Tetragonal Gd4EuGeSi2 from first principles

The starting structure is that of Eu5Si3 (I4/mcm), with the Eu on one of its sites replaced by Gd, and the Si on one of its sites replaced by Ge.

Method
VASP relaxed the atoms and the lattice in PBE+U, with PBE PAW potentials (Si, Ge_d, Eu, Gd), a 520 eV cutoff, Gaussian smearing of 0.1 eV, U = 6 eV on Eu f, U = 6 eV on Gd f and 5×5×5 k-points along the computed cell's own vectors. The spins are collinear and spin–orbit coupling is left out, so no moment has an orbital part. An atom's moment is the part within a sphere round it, so the atoms' moments needn't add up to the cell's. In a test, a search of spin orders like the one below ended with antiparallel spins for three in four known antiferromagnets, and with parallel ones for seven in eight ferromagnets.

Computing times, on virtual CPUs of a shared Intel Xeon server
Method | k-points | Work | Runs | Total CPU time
PBE+U (VASP) | 5×5×5 | 1 cell of 16 atoms, relaxed | 5 | 120 h
A total includes any relaxation, mostly from another method's geometry, and further runs for band edges, spin states, other properties or references, whose cells and meshes can differ.

The PBE+U formation energy is against the pure elements, each relaxed by the same method, and has no fitted corrections. In a test on known compounds, such values lay typically 0.05 eV per atom from measured enthalpies, and over 0.18 in one case of ten. It doesn't show whether the crystal is stable against other compounds.

Structure
The crystal is tetragonal, I4/mcm (No. 140), with a = 7.725 Å, c = 13.974 Å. These and the sites are of the conventional cell, and the computed one has 16 atoms.

Element | Site | Position | Spin moment in PBE+U (μB)
Si | 8h | 0.3855, 0.1145, 0 | −0.06
Ge | 4a | 0, 0, 1/4 | −0.09
Eu | 4c | 0, 0, 0 | 6.79
Gd | 16l | 0.1711, 0.3289, 0.1445 | 7.07

Results
Property | Method and value
Net spin moment of the 16-atom cell | PBE+U gives 75.74 μB
Formation energy | PBE+U gives −0.597 eV/atom
Volume | PBE+U gives 26.06 Å³ per atom

In PBE+U the state given has parallel spins, and no gap or one of under 0.1 eV. Its spins started with sizes of 7 μB on Eu and 7 μB on Gd. The crystal was first relaxed from a start with parallel spins, and one other pattern of signs was then tried at that geometry. The first state is the one given. The other had antiparallel spins that don't cancel, with a net moment of 60.29 μB for this cell, and lay 12 meV per atom of Eu or Gd above it. An order that wasn't tried may lie lower. The relaxation kept the symmetry of the atoms and their starting spins. Any distortions of under 0.02 Å were then averaged out.